Relaxed structures: Al4B4N7P

The amount of Si in Al4B4N7P was varied, by putting it in place of one B atom (site 3 of 4) in cells of 32 and 16 atoms. In each cell the atoms and the lattice relaxed.

Al4B4N7P (Pm), relaxed in r2SCAN (VASP):
{"group": "Pm", "cell": {"a": 5.598, "b": 2.771, "c": 9.518, "beta": 95.33}, "sites": [["Al", "1a", 0.2899, 0, 0.4968], ["Al", "1a", 0.6521, 0, 0.7604], ["Al", "1b", 0.7993, 0.5, 0.5222], ["Al", "1b", 0.9195, 0.5, 0.9865], ["B", "1a", 0.3286, 0, 0.9858], ["B", "1a", 0.7486, 0, 0.2693], ["B", "1b", 0.1532, 0.5, 0.7465], ["B", "1b", 0.2533, 0.5, 0.2219], ["N", "1a", 0.2615, 0, 0.2912], ["N", "1a", 0.2992, 0, 0.8174], ["N", "1a", 0.6096, 0, 0.5682], ["N", "1b", 0.133, 0.5, 0.5822], ["N", "1b", 0.235, 0.5, 0.0581], ["N", "1b", 0.7787, 0.5, 0.3278], ["N", "1b", 0.8778, 0.5, 0.7961], ["P", "1a", 0.6607, 0, 0.0699]]}

Al4B4N7P (Pm), relaxed in PBEsol (VASP):
{"group": "Pm", "cell": {"a": 5.701, "b": 2.741, "c": 9.454, "beta": 95.21}, "sites": [["Al", "1a", 0.2945, 0, 0.4982], ["Al", "1a", 0.6526, 0, 0.764], ["Al", "1b", 0.8044, 0.5, 0.5241], ["Al", "1b", 0.9241, 0.5, 0.9868], ["B", "1a", 0.316, 0, 0.9843], ["B", "1a", 0.7478, 0, 0.2674], ["B", "1b", 0.153, 0.5, 0.7473], ["B", "1b", 0.2553, 0.5, 0.2227], ["N", "1a", 0.265, 0, 0.2916], ["N", "1a", 0.2906, 0, 0.8175], ["N", "1a", 0.6102, 0, 0.5688], ["N", "1b", 0.134, 0.5, 0.5822], ["N", "1b", 0.2368, 0.5, 0.0583], ["N", "1b", 0.7818, 0.5, 0.3257], ["N", "1b", 0.8835, 0.5, 0.795], ["P", "1a", 0.6504, 0, 0.0659]]}

Si substituting for B (site 3 of 4) in Al4B4N7P (Pm), 12.5% Si, relaxed in r2SCAN (VASP):
32
Lattice="0 5.563 0 -5.7122 0 -0.2453 0.4795 2.7815 9.6394" pbc="T T T"
P -4.075 2.782 0.546
N -1.366 1.382 0.606
N -1.366 4.181 0.606
P -3.748 5.563 0.55
B -1.356 1.378 2.142
B -1.356 4.185 2.142
B -4.207 5.563 2.389
B -4.228 2.782 2.464
N -1.352 2.782 2.79
N -1.331 5.563 2.812
N -4.289 1.393 2.99
N -4.289 4.17 2.99
Al -1.407 2.782 4.727
Al -1.389 5.563 4.742
Al -4.277 4.17 4.832
Al -4.277 6.956 4.832
N -3.181 2.782 5.336
N -3.179 5.563 5.297
N -0.441 4.163 5.562
N -0.441 6.963 5.562
B -0.457 4.109 7.096
Al -3.398 5.563 7.1
B -0.457 7.017 7.096
Al -3.339 2.782 7.171
N -4.611 4.188 7.407
N -4.611 6.939 7.407
N -1.366 5.563 7.731
N -1.234 2.782 7.772
Al -4.89 3.983 9.21
Al -4.89 7.143 9.21
B -0.866 2.782 9.355
Si -1.571 5.563 9.475

Si substituting for B (site 3 of 4) in Al4B4N7P (Pm), 12.5% Si, relaxed in PBEsol (VASP):
32
Lattice="0 5.5584 0 -5.7763 0 -0.3264 0.6263 2.7792 9.5343" pbc="T T T"
P -3.692 5.558 0.279
P -4.158 2.779 0.447
N -1.405 1.378 0.582
N -1.405 4.18 0.582
B -1.32 1.383 2.114
B -1.32 4.175 2.114
B -4.099 5.558 2.24
B -4.182 2.779 2.353
N -1.274 2.779 2.743
N -1.268 5.558 2.756
N -4.203 1.377 2.852
N -4.203 4.182 2.852
Al -1.329 2.779 4.677
Al -4.232 4.171 4.725
Al -1.306 5.558 4.693
Al -4.232 6.946 4.725
N -3.125 2.779 5.233
N -3.113 5.558 5.201
N -0.346 4.155 5.49
N -0.346 6.962 5.49
B -0.367 4.122 7.037
Al -3.349 5.558 7.015
B -0.367 6.994 7.037
Al -3.325 2.779 7.085
N -4.63 4.195 7.245
N -4.63 6.922 7.245
N -1.24 5.558 7.597
N -1.058 2.779 7.723
Al -4.845 4.002 9.049
Al -4.845 7.115 9.049
B -1.065 2.779 9.309
Si -1.494 5.558 9.32

Si substituting for B (site 3 of 4) in Al4B4N7P (Pm), 25% Si, relaxed in r2SCAN (VASP):
16
Lattice="0 2.7467 0 6.1222 0 -0.0366 -0.0529 0 -9.4687" pbc="T T T"
N 4.407 1.373 -8.906
P 1.547 0 -8.688
B 4.358 1.373 -7.352
B 1.198 0 -6.81
N 4.351 0 -6.69
N 1.164 1.373 -6.242
Al 4.347 0 -4.739
Al 1.342 1.373 -4.403
N 2.561 0 -4.048
N 5.413 1.373 -4.028
B 5.647 1.373 -2.564
Al 2.2 0 -2.235
N 1.013 1.373 -2.135
N 5.16 0 -1.618
Al 0.069 1.373 -0.456
Si 3.803 0 -0.395

Si substituting for B (site 3 of 4) in Al4B4N7P (Pm), 25% Si, relaxed in PBEsol (VASP):
16
Lattice="0 2.7413 0 6.1093 0 -0.036 -0.0538 0 -9.4892" pbc="T T T"
N 4.423 1.371 -8.919
P 1.585 0 -8.7
B 4.362 1.371 -7.371
B 1.19 0 -6.824
N 4.348 0 -6.711
N 1.147 1.371 -6.262
Al 4.328 0 -4.756
Al 1.306 1.371 -4.41
N 2.545 0 -4.065
N 5.399 1.371 -4.033
B 5.613 1.371 -2.554
Al 2.201 0 -2.242
N 0.999 1.371 -2.134
N 5.135 0 -1.641
Si 3.797 0 -0.392
Al 0.091 1.371 -0.443
